Relaxed structures: Cs2Sb

One point defect at a time was put into Cs2Sb: Sb vacancy (11-fold site); Cs vacancy (11-fold site). The perfect cell has 48 atoms. Its lattice was held, and the atoms relaxed.

Cs2Sb (Pnma), relaxed in r2SCAN:
{"group": "Pnma", "cell": {"a": 16.352, "b": 6.458, "c": 11.231}, "sites": [["Cs", "4c", 0.0143, 0.25, 0.1635], ["Cs", "4c", 0.0572, 0.75, 0.4086], ["Cs", "4c", 0.2097, 0.25, 0.897], ["Cs", "4c", 0.2402, 0.75, 0.7303], ["Sb", "4c", 0.1562, 0.75, 0.0823], ["Sb", "4c", 0.1662, 0.25, 0.5531]]}

Cs2Sb (Pnma), relaxed in PBEsol:
{"group": "Pnma", "cell": {"a": 16.036, "b": 6.344, "c": 10.966}, "sites": [["Cs", "4c", 0.0156, 0.25, 0.1641], ["Cs", "4c", 0.0581, 0.75, 0.4099], ["Cs", "4c", 0.2084, 0.25, 0.8953], ["Cs", "4c", 0.2393, 0.75, 0.7286], ["Sb", "4c", 0.1554, 0.75, 0.0826], ["Sb", "4c", 0.1656, 0.25, 0.5503]]}

Cs2Sb (Pnma), relaxed in r2SCAN+rVV10:
{"group": "Pnma", "cell": {"a": 15.991, "b": 6.378, "c": 11.094}, "sites": [["Cs", "4c", 0.0104, 0.25, 0.1746], ["Cs", "4c", 0.0589, 0.75, 0.4127], ["Cs", "4c", 0.2051, 0.25, 0.9013], ["Cs", "4c", 0.2414, 0.75, 0.7339], ["Sb", "4c", 0.1529, 0.75, 0.0869], ["Sb", "4c", 0.1663, 0.25, 0.5568]]}

A neutral Sb vacancy (11-fold site) in Cs2Sb (Pnma), 48-atom cell, spin-polarized, relaxed in r2SCAN:
47
Lattice="0 6.4578 11.2311 0 -6.4578 11.2311 16.3525 0 0" pbc="T T T"
Cs 12.358 1.614 2.934
Cs 8.384 1.614 4.046
Cs 4.796 -1.614 4.51
Sb 10.736 -1.618 4.616
Cs 0.956 -1.53 4.679
Sb 13.65 -1.642 4.886
Sb 2.728 1.614 6.251
Cs 15.319 1.614 6.565
Cs 11.503 1.614 6.728
Cs 8.341 -2.114 7.655
Cs 3.986 -1.598 8.241
Cs 12.213 -1.594 8.539
Cs 12.213 4.823 8.539
Cs 16.162 -1.533 9.383
Cs 16.162 4.762 9.383
Cs 3.348 -4.843 10.092
Cs 7.227 1.614 10.066
Sb 13.762 -4.843 10.206
Cs 3.2 1.614 10.157
Sb 13.784 1.614 10.281
Sb 10.833 -4.843 10.436
Cs 7.144 -4.843 10.482
Sb 10.87 1.614 10.563
Sb 5.413 -1.582 11.879
Sb 5.413 4.811 11.879
Sb 2.502 -1.613 12.209
Cs 9.081 -1.615 12.239
Sb 2.502 4.842 12.209
Cs 9.081 4.844 12.239
Cs 12.889 -1.619 12.292
Cs 12.889 4.847 12.292
Cs 0.087 -4.843 13.106
Cs 0.102 1.614 13.242
Cs 4.069 -4.843 13.829
Cs 4.198 1.614 13.85
Cs 12.378 1.614 14.145
Cs 8.359 1.614 14.909
Cs 4.796 -1.615 15.741
Sb 10.736 -1.611 15.847
Cs 0.956 -1.699 15.91
Sb 13.65 -1.586 16.117
Sb 2.782 1.614 17.485
Sb 5.681 1.614 17.845
Cs 15.501 1.614 17.836
Cs 11.757 1.614 17.86
Cs 8.341 -1.114 18.886
Cs 3.986 -1.631 19.472

A neutral Sb vacancy (11-fold site) in Cs2Sb (Pnma), 48-atom cell, spin-polarized, relaxed in PBEsol:
47
Lattice="0 6.3436 10.9662 0 -6.3436 10.9662 16.0359 0 0" pbc="T T T"
Cs 12.06 1.586 2.882
Cs 4.749 -1.61 4.295
Cs 8.173 1.586 4.304
Cs 0.986 -1.488 4.544
Sb 10.526 -1.572 4.578
Sb 13.419 -1.588 4.841
Sb 2.899 1.586 5.982
Cs 15.177 1.586 6.424
Cs 11.466 1.586 6.605
Cs 8.156 -2.169 7.556
Cs 3.872 -1.589 7.959
Cs 11.921 -1.567 8.389
Cs 11.921 4.739 8.389
Cs 15.745 -1.564 9.182
Cs 15.745 4.736 9.182
Cs 3.225 -4.758 9.759
Cs 3.057 1.586 9.828
Cs 7.051 1.586 9.777
Sb 13.467 -4.758 9.98
Sb 13.53 1.586 10.059
Sb 10.571 -4.758 10.211
Cs 6.958 -4.758 10.334
Sb 10.642 1.586 10.36
Sb 5.287 -1.528 11.477
Sb 5.287 4.7 11.477
Sb 2.412 -1.582 11.865
Sb 2.412 4.754 11.865
Cs 8.882 -1.61 12.014
Cs 8.882 4.782 12.014
Cs 12.643 -1.585 12.053
Cs 12.643 4.757 12.053
Cs 0.09 -4.758 12.778
Cs 0.149 1.586 12.926
Cs 4.044 -4.758 13.375
Cs 4.131 1.586 13.416
Cs 12.169 1.586 13.863
Cs 8.257 1.586 14.596
Cs 4.749 -1.561 15.261
Cs 0.986 -1.683 15.51
Sb 10.526 -1.6 15.545
Sb 13.419 -1.584 15.807
Sb 2.716 1.586 16.958
Sb 5.576 1.586 17.386
Cs 15.198 1.586 17.407
Cs 11.537 1.586 17.483
Cs 8.156 -1.003 18.522
Cs 3.872 -1.583 18.926

A neutral Sb vacancy (11-fold site) in Cs2Sb (Pnma), 48-atom cell, spin-polarized, relaxed in r2SCAN+rVV10:
47
Lattice="0 6.3784 11.0945 0 -6.3784 11.0945 15.9905 0 0" pbc="T T T"
Cs 12.071 1.595 2.838
Cs 8.13 1.595 3.796
Sb 10.452 -1.603 4.484
Cs 4.775 -1.578 4.558
Cs 0.97 -1.517 4.704
Sb 13.355 -1.63 4.755
Sb 2.699 1.595 6.3
Cs 14.958 1.595 6.432
Cs 11.17 1.595 6.56
Cs 8.2 -2.061 7.613
Cs 3.929 -1.574 8.236
Cs 11.983 -1.57 8.364
Cs 11.983 4.76 8.364
Cs 15.89 -1.512 9.164
Cs 15.89 4.701 9.164
Cs 6.977 1.595 9.846
Sb 13.523 -4.784 10.021
Cs 3.216 -4.784 10.069
Cs 3.023 1.595 10.149
Sb 13.517 1.595 10.082
Sb 10.612 -4.784 10.264
Sb 10.609 1.595 10.348
Cs 6.979 -4.784 10.384
Sb 5.3 -1.553 11.824
Sb 5.3 4.742 11.824
Cs 8.907 -1.573 12.008
Cs 8.907 4.762 12.008
Cs 12.671 -1.603 12.071
Cs 12.671 4.793 12.071
Sb 2.403 -1.602 12.16
Sb 2.403 4.791 12.16
Cs 0.022 -4.784 13.071
Cs 0.014 1.595 13.196
Cs 3.981 -4.784 13.756
Cs 4.077 1.595 13.782
Cs 12.06 1.595 13.898
Cs 8.079 1.595 14.608
Sb 10.452 -1.587 15.579
Cs 4.775 -1.611 15.652
Cs 0.97 -1.672 15.798
Sb 13.355 -1.559 15.85
Sb 2.717 1.595 17.369
Cs 11.432 1.595 17.576
Cs 15.131 1.595 17.57
Sb 5.6 1.595 17.714
Cs 8.2 -1.128 18.708
Cs 3.929 -1.615 19.33

A neutral Cs vacancy (11-fold site) in Cs2Sb (Pnma), 48-atom cell, spin-polarized, relaxed in r2SCAN:
47
Lattice="0 6.4578 11.2311 0 -6.4578 11.2311 16.3525 0 0" pbc="T T T"
Cs 12.423 1.614 3.025
Cs 8.338 1.614 3.662
Cs 0.908 -1.68 4.569
Cs 4.678 -1.699 4.603
Sb 10.718 -1.618 4.662
Sb 13.612 -1.603 5.01
Sb 2.726 1.614 6.183
Sb 5.612 1.614 6.45
Cs 11.548 1.614 6.744
Cs 15.402 1.614 6.661
Cs 7.94 -1.556 7.423
Cs 3.875 -1.267 8.494
Cs 3.875 4.496 8.494
Cs 12.094 -1.61 8.624
Cs 12.094 4.839 8.624
Cs 16.193 -1.69 9.38
Cs 16.193 4.919 9.38
Cs 3.556 -4.843 10.047
Cs 7.315 -4.843 10.193
Cs 6.848 1.614 10.249
Sb 13.856 -4.843 10.279
Sb 13.704 1.614 10.265
Sb 10.96 -4.843 10.623
Sb 10.785 1.614 10.593
Sb 5.521 -1.721 11.988
Sb 5.521 4.95 11.988
Sb 2.637 -1.685 12.231
Cs 9.144 -1.591 12.229
Cs 9.144 4.82 12.229
Sb 2.637 4.914 12.231
Cs 12.946 -1.625 12.369
Cs 12.946 4.854 12.369
Cs 0.47 1.614 12.503
Cs 0.292 -4.843 13.089
Cs 4.221 1.614 13.627
Cs 4.271 -4.843 13.898
Cs 12.438 1.614 14.213
Cs 8.359 1.614 15.024
Cs 0.908 -1.549 15.8
Cs 4.678 -1.53 15.834
Sb 10.718 -1.611 15.893
Sb 13.612 -1.625 16.241
Sb 2.74 1.614 17.517
Cs 15.422 1.614 17.788
Sb 5.627 1.614 17.89
Cs 11.609 1.614 17.969
Cs 7.94 -1.673 18.654

A neutral Cs vacancy (11-fold site) in Cs2Sb (Pnma), 48-atom cell, spin-polarized, relaxed in PBEsol:
47
Lattice="0 6.3436 10.9662 0 -6.3436 10.9662 16.0359 0 0" pbc="T T T"
Cs 12.189 1.586 2.961
Cs 8.169 1.586 3.554
Cs 4.595 -1.664 4.489
Cs 0.899 -1.642 4.478
Sb 10.493 -1.591 4.538
Sb 13.348 -1.576 4.912
Sb 2.655 1.586 6.019
Sb 5.517 1.586 6.305
Cs 15.088 1.586 6.483
Cs 11.302 1.586 6.589
Cs 7.771 -1.522 7.249
Cs 3.789 -1.237 8.293
Cs 3.789 4.409 8.293
Cs 11.849 -1.581 8.433
Cs 11.849 4.753 8.433
Cs 15.875 -1.648 9.158
Cs 15.875 4.82 9.158
Cs 3.475 -4.758 9.809
Cs 7.164 -4.758 9.958
Sb 13.605 -4.758 10.021
Cs 6.733 1.586 10.018
Sb 13.458 1.586 10.012
Sb 10.746 -4.758 10.391
Sb 10.576 1.586 10.359
Sb 5.429 -1.697 11.694
Sb 5.429 4.868 11.694
Cs 8.983 -1.568 11.92
Cs 8.983 4.74 11.92
Sb 2.571 -1.661 11.96
Sb 2.571 4.833 11.96
Cs 12.721 -1.598 12.085
Cs 12.721 4.77 12.085
Cs 0.463 1.586 12.245
Cs 0.306 -4.758 12.779
Cs 4.145 1.586 13.285
Cs 4.194 -4.758 13.562
Cs 12.203 1.586 13.88
Cs 8.199 1.586 14.658
Cs 0.899 -1.53 15.444
Sb 10.493 -1.581 15.505
Cs 4.595 -1.508 15.455
Sb 13.348 -1.595 15.879
Sb 2.678 1.586 17.077
Cs 15.114 1.586 17.358
Sb 5.527 1.586 17.478
Cs 11.37 1.586 17.551
Cs 7.771 -1.65 18.216

A neutral Cs vacancy (11-fold site) in Cs2Sb (Pnma), 48-atom cell, spin-polarized, relaxed in r2SCAN+rVV10:
47
Lattice="0 6.3784 11.0945 0 -6.3784 11.0945 15.9905 0 0" pbc="T T T"
Cs 12.102 1.595 2.882
Cs 8.063 1.595 3.513
Sb 10.435 -1.598 4.505
Cs 4.665 -1.685 4.644
Cs 0.933 -1.638 4.615
Sb 13.321 -1.587 4.827
Sb 2.682 1.595 6.269
Sb 5.558 1.595 6.465
Cs 15.036 1.595 6.493
Cs 11.23 1.595 6.551
Cs 7.895 -1.529 7.476
Cs 11.876 -1.595 8.405
Cs 11.876 4.784 8.405
Cs 3.858 -1.312 8.459
Cs 3.858 4.501 8.459
Cs 15.933 -1.579 9.182
Cs 15.933 4.768 9.182
Cs 3.399 -4.784 10.032
Sb 13.603 -4.784 10.049
Sb 13.411 1.595 10.035
Cs 7.125 -4.784 10.158
Cs 6.628 1.595 10.206
Sb 10.497 1.595 10.337
Sb 10.72 -4.784 10.379
Sb 5.388 -1.714 11.948
Sb 5.388 4.903 11.948
Cs 8.955 -1.579 12.005
Cs 8.955 4.769 12.005
Cs 12.704 -1.611 12.103
Cs 12.704 4.8 12.103
Sb 2.517 -1.645 12.159
Sb 2.517 4.834 12.159
Cs 0.285 1.595 12.632
Cs 0.153 -4.784 13.018
Cs 4.074 1.595 13.547
Cs 4.094 -4.784 13.839
Cs 12.103 1.595 13.922
Cs 8.08 1.595 14.739
Sb 10.435 -1.591 15.599
Cs 0.933 -1.552 15.709
Cs 4.665 -1.505 15.738
Sb 13.321 -1.603 15.921
Sb 2.697 1.595 17.383
Cs 15.073 1.595 17.523
Cs 11.297 1.595 17.634
Sb 5.571 1.595 17.782
Cs 7.895 -1.66 18.57
